Relaxed structures: AgInTe2

In AgInTe2, a fraction x of the Te atoms was replaced by Se. Every composition used one cell of 8 atoms with 4 of these sites, and the atoms and the lattice relaxed.

AgInTe2 (I-42d), relaxed in r2SCAN (VASP):
{"group": "I-42d", "cell": {"a": 6.515, "c": 12.837}, "sites": [["Ag", "4a", 0, 0, 0], ["In", "4b", 0, 0, 0.5], ["Te", "8d", 0.2465, 0.75, 0.125]]}

AgInTe2 (I-42d), relaxed in SOGGA (VASP):
{"group": "I-42d", "cell": {"a": 6.402, "c": 12.717}, "sites": [["Ag", "4a", 0, 0, 0], ["In", "4b", 0, 0, 0.5], ["Te", "8d", 0.2405, 0.75, 0.125]]}

Ag2In2Te3Se (C2), relaxed in r2SCAN (VASP):
{"group": "C2", "cell": {"a": 14.067, "b": 6.443, "c": 6.405, "beta": 116.47}, "sites": [["Ag", "4c", 0.119, 0.8854, 0.857], ["In", "4c", 0.1221, 0.3648, 0.3812], ["Se", "2b", 0, 0.1314, 0.5], ["Te", "2a", 0, 0.6237, 0], ["Te", "4c", 0.2499, 0.6222, 0.7562]]}

AgInTeSe (I212121), relaxed in r2SCAN (VASP):
{"group": "I2_12_12_1", "cell": {"a": 6.288, "b": 6.395, "c": 12.321}, "sites": [["Ag", "4c", 0, 0.25, 0.6117], ["In", "4c", 0, 0.25, 0.1195], ["Se", "4b", 0.25, 0.4875, 0], ["Te", "4a", 0.2403, 0, 0.75]]}

AgInTeSe (I212121), relaxed in PBEsol (VASP):
{"group": "I2_12_12_1", "cell": {"a": 6.218, "b": 6.288, "c": 12.307}, "sites": [["Ag", "4c", 0, 0.25, 0.6121], ["In", "4c", 0, 0.25, 0.1195], ["Se", "4b", 0.25, 0.495, 0], ["Te", "4a", 0.2351, 0, 0.75]]}

AgInTeSe (I212121), relaxed in LDA (GPAW):
{"group": "I2_12_12_1", "cell": {"a": 6.138, "b": 6.192, "c": 12.148}, "sites": [["Ag", "4c", 0, 0.25, 0.6133], ["In", "4c", 0, 0.25, 0.1193], ["Se", "4b", 0.25, 0.497, 0], ["Te", "4a", 0.2349, 0, 0.75]]}

AgInTeSe (I212121), relaxed in SOGGA (VASP):
{"group": "I2_12_12_1", "cell": {"a": 6.19, "b": 6.263, "c": 12.25}, "sites": [["Ag", "4c", 0, 0.25, 0.6116], ["In", "4c", 0, 0.25, 0.1196], ["Se", "4b", 0.25, 0.4952, 0], ["Te", "4a", 0.234, 0, 0.75]]}

AgInTeSe (I212121), relaxed in MN15 (VASP):
{"group": "I2_12_12_1", "cell": {"a": 6.22, "b": 6.441, "c": 12.131}, "sites": [["Ag", "4c", 0, 0.25, 0.6061], ["In", "4c", 0, 0.25, 0.1224], ["Se", "4b", 0.25, 0.4794, 0], ["Te", "4a", 0.2394, 0, 0.75]]}

Ag2In2TeSe3 (C2), relaxed in r2SCAN (VASP):
{"group": "C2", "cell": {"a": 13.567, "b": 6.207, "c": 6.273, "beta": 116.76}, "sites": [["Ag", "4c", 0.1323, 0.1142, 0.3699], ["In", "4c", 0.1275, 0.6346, 0.8857], ["Se", "2a", 0, 0.8743, 0], ["Se", "4c", 0.2499, 0.8791, 0.7597], ["Te", "2b", 0, 0.3697, 0.5]]}

Ag2In2TeSe3 (C2), relaxed in PBEsol (VASP):
{"group": "C2", "cell": {"a": 13.524, "b": 6.135, "c": 6.177, "beta": 116.52}, "sites": [["Ag", "4c", 0.1319, 0.1143, 0.3696], ["In", "4c", 0.1276, 0.6349, 0.886], ["Se", "2a", 0, 0.8806, 0], ["Se", "4c", 0.25, 0.8784, 0.7526], ["Te", "2b", 0, 0.3643, 0.5]]}

AgInSe2 (I-42d), relaxed in r2SCAN (VASP):
{"group": "I-42d", "cell": {"a": 6.148, "c": 11.881}, "sites": [["Ag", "4a", 0, 0, 0], ["In", "4b", 0, 0, 0.5], ["Se", "8d", 0.2436, 0.75, 0.625]]}

AgInSe2 (I-42d), relaxed in SOGGA (VASP):
{"group": "I-42d", "cell": {"a": 6.039, "c": 11.837}, "sites": [["Ag", "4a", 0, 0, 0], ["In", "4b", 0, 0, 0.5], ["Se", "8d", 0.2489, 0.75, 0.125]]}

AgInSe2 (I-42d), relaxed in MN15 (VASP):
{"group": "I-42d", "cell": {"a": 6.156, "c": 11.669}, "sites": [["Ag", "4a", 0, 0, 0], ["In", "4b", 0, 0, 0.5], ["Se", "8d", 0.2392, 0.75, 0.625]]}

AgInSe2 (I-42d), relaxed in LDA (SIESTA):
{"group": "I-42d", "cell": {"a": 6.018, "c": 11.843}, "sites": [["Ag", "4a", 0, 0, 0], ["In", "4b", 0, 0, 0.5], ["Se", "8d", 0.2472, 0.75, 0.125]]}
